Relaxed structures: NbReS2Te2

Hydrostatic pressure was applied to NbReS2Te2. The atoms and the lattice relaxed at each pressure.

NbReS2Te2 (P-6m2), at 1 GPa, relaxed in PBE+D3(BJ) (VASP):
{"group": "P-6m2", "cell": {"a": 3.356, "c": 12.686}, "sites": [["Nb", "1e", "2/3", "1/3", 0], ["Re", "1d", "1/3", "2/3", 0.5], ["S", "2i", "2/3", "1/3", 0.3873], ["Te", "2h", "1/3", "2/3", 0.1566]]}

NbReS2Te2 (P-6m2), at 2 GPa, relaxed in PBE+D3(BJ) (VASP):
{"group": "P-6m2", "cell": {"a": 3.341, "c": 12.575}, "sites": [["Nb", "1e", "2/3", "1/3", 0], ["Re", "1d", "1/3", "2/3", 0.5], ["S", "2i", "2/3", "1/3", 0.386], ["Te", "2h", "1/3", "2/3", 0.1583]]}

NbReS2Te2 (P-6m2), at 3 GPa, relaxed in PBE+D3(BJ) (VASP):
{"group": "P-6m2", "cell": {"a": 3.327, "c": 12.487}, "sites": [["Nb", "1e", "2/3", "1/3", 0], ["Re", "1d", "1/3", "2/3", 0.5], ["S", "2i", "2/3", "1/3", 0.3848], ["Te", "2h", "1/3", "2/3", 0.1597]]}

NbReS2Te2 (P-6m2), at 4 GPa, relaxed in PBE+D3(BJ) (VASP):
{"group": "P-6m2", "cell": {"a": 3.313, "c": 12.412}, "sites": [["Nb", "1e", "2/3", "1/3", 0], ["Re", "1d", "1/3", "2/3", 0.5], ["S", "2i", "2/3", "1/3", 0.3837], ["Te", "2h", "1/3", "2/3", 0.1609]]}
